MgIrPdIn (F-43m)

This crystal was derived from MgRhPdIn (F-43m) by replacing Rh by Ir.

Structure relaxed by r2SCAN in our DFT code. Relaxed separately: the hybrid HSE06 (our DFT code), PBEsol (our DFT code) and the machine-learned potential MACE-MPA-0.

Computing times, on virtual CPUs of a shared AMD EPYC server
Method | k-points | One run
r2SCAN (our DFT code) | 11×11×11 | 50 s on 1 CPU
r2SCAN (VASP) | 11×11×11 | not given
PBEsol (our DFT code) | 11×11×11 | 42 s on 1 CPU
r2SCAN (our DFT code, second run) | 11×11×11 | 21 s on 1 CPU
HSE06 (our DFT code) | 9×9×9 | 38 s on 4 CPUs
MACE-MPA-0 | n/a | under 1 s on 1 CPU
PBEsol+DMFT (w2dynamics) | 16×16×16 | not given
One run is the wall time to compute the 4-atom cell from scratch, at fixed geometry with those k-points, plus any analysis of its bands, orbitals and charges, which differs between methods. DMFT's k-points and times are for primitive cells, which can have fewer atoms, and one run covers its bands and all the iterations of its loop.

A machine-learned potential finds that this structure, once disturbed, distorts and gains at least 5 meV per atom. The Fermi velocity is from interpolated bands, which at times puts it 10 to 20% too low. HSE06 tends to make a metal's bands too wide and its moments too large, so a GGA is often nearer to measurement. The density of states is a broadened average over interpolated bands, and can be 20% or more from the value at the Fermi level itself.

The crystal is cubic (F-43m). Its primitive cell in POSCAR format:
MgIrPdIn
1.0
0 3.1826 3.1826
3.1826 0 3.1826
3.1826 3.1826 0
Mg Ir Pd In
1 1 1 1
Direct
0 0 0
0.75 0.75 0.75
0.25 0.25 0.25
0.5 0.5 0.5

Property | r2SCAN | HSE06 | PBEsol | MACE-MPA-0
Formation energy (eV/atom) | −0.504 | −0.593 | −0.436 | −0.463
Volume per atom (Å³) | 16.12 | 16.09 | 15.92 | 16.61
Bulk modulus (GPa) | n/a | n/a | 153 | 137
Density of states at E_F (states/eV per atom) | 0.37 | 0.33 | 0.39 | n/a
Highest phonon at Γ (cm⁻¹) | 273 | 273 | 277 | 248
Mean Fermi velocity (10⁵ m/s) | 6.8 | 7.6 | 6.4 | n/a

It has no band gap in r2SCAN. It has none in HSE06 either. Dynamical mean-field theory (PBEsol+DMFT in w2dynamics; U = 5.1 eV and J = 0.7 eV on Pd d) describes the paramagnet at 600 K. Such results depend on U and J. The paramagnet is a Fermi liquid. It has a mass enhancement of 1.0 and no large unscreened d moment.

At 0 K, r2SCAN finds no imaginary vibration at the zone centre.